Sn2Se3 (R-3m)

This crystal was derived from Pt2Te3 (R-3m) by replacing Pt by Sn, then replacing Te by Se.

Method
We optimised the atoms and lattice with plane-wave rVV10 in our DFT code, keeping the symmetry. For comparison we relaxed it with r2SCAN+rVV10 (our DFT code).

Computing times, on virtual CPUs of a shared AMD EPYC server
Method | k-points | One run
rVV10 (our DFT code) | 9×9×9 | 87 s on 2 CPUs
MS-B86bl (VASP) | 9×9×9 | not given
r2SCAN+rVV10 (our DFT code) | 9×9×9 | 72 s on 2 CPUs
HSE06 (our DFT code) | 9×9×9 | 2.4 min on 16 CPUs
One run is the wall time to compute the 10-atom cell from scratch, at fixed geometry with those k-points, plus any analysis of its bands, orbitals and charges, which differs between methods.

The density of states is a broadened average over interpolated bands, and can be 20% or more from the value at the Fermi level itself. The geometry comes from the rVV10 functional, which tends to make lattice constants too large, by up to about 3%.

Structure
The crystal is trigonal, R-3m (No. 166, hexagonal axes), with a = 4.004 Å, c = 60.386 Å. Its sites are Se 6c (0, 0, 0.2581), 6c (0, 0, 0.3557), 6c (0, 0, 0.4539); Sn 6c (0, 0, 0.0487), 6c (0, 0, 0.1455).

Properties
Property | rVV10 | r2SCAN+rVV10
Formation energy (eV/atom) | −0.338 | −0.429
Volume per atom (Å³) | 27.95 | 26.93
Bulk modulus (GPa) | n/a | 31
Density of states at E_F (states/eV per atom) | 0.18 | 0.15
Shear modulus (GPa) | n/a | 18
Highest phonon at Γ (cm⁻¹) | 216 | 245

It has no band gap in rVV10, and the states at the Fermi level are mainly Se p and Sn s. It has none in HSE06 either.

Stability
At 0 K, rVV10 finds no imaginary vibration at the zone centre.